Crystal record: Cu2PbSiSe4 (I-4)

This crystal was derived from Ag2PbGeSe4 (I-4; itself made from AgGaSe2 by substitution) by replacing Ag by Cu, then replacing Ge by Si.

How was it computed?
The geometry is from PBE (GPAW, 550 eV cutoff) under symmetry constraints. Single-point runs followed with LDA (Quantum ESPRESSO). Values from the machine-learned potential PET-OMat-S+D3(BJ) follow a separate relaxation.

Computing times, on virtual CPUs of a shared server
Method | k-points | One run
PBE (GPAW) | 6×6×6 | 3.2 min on 2 CPUs
LDA (Quantum ESPRESSO) | 6×6×6 | not given
PET-OMat-S+D3(BJ) | n/a | under 1 s on 1 CPU
One run is the wall time to compute the 8-atom cell from scratch, at fixed geometry with those k-points, plus any analysis of its bands, orbitals and charges, which differs between methods.

A machine-learned potential finds that this structure, once disturbed, distorts and gains at least 28 meV per atom. Spin-orbit coupling is left out of the properties listed below, though the crystal holds Pb. In PBE, the valence edge lies off the points of symmetry and was only roughly located, which at times puts the hole mass 10% or more off.

What does the calculation predict?
Property | Method and value
Band gap (eV) | PBE gives 0.66, LDA gives 0.57
Formation energy (eV/atom) | PBE gives −0.261, PET-OMat-S+D3(BJ) gives −0.195
Volume per atom (Å³) | PBE gives 25.38, PET-OMat-S+D3(BJ) gives 24.19
Harmonic-mean hole mass (m_e) | PBE gives 0.58

In PBE the gap is indirect.

What is known of its stability?
At 0 K, PET-OMat-S+D3(BJ) finds it unstable against strain.

Where are the atoms?
The crystal is tetragonal (I-4). Its primitive cell in extended XYZ format, in Å:
8
Lattice="0 5.9984 -4.1141 0 5.9984 4.1141 4.1141 -5.9984 0" pbc="T T T"
Si 0 5.998 0
Se 1.948 4.732 -0.296
Se 0.296 7.265 1.948
Se 2.166 -1.267 0.296
Se 3.818 1.267 -1.948
Cu 0 0 0
Cu 2.057 2.999 -2.057
Pb 2.057 2.999 2.057

Si has 4 Se at 2.34 Å; Cu has 4 Se at 2.47 to 2.53 Å; Pb has 4 Se at 2.92 Å.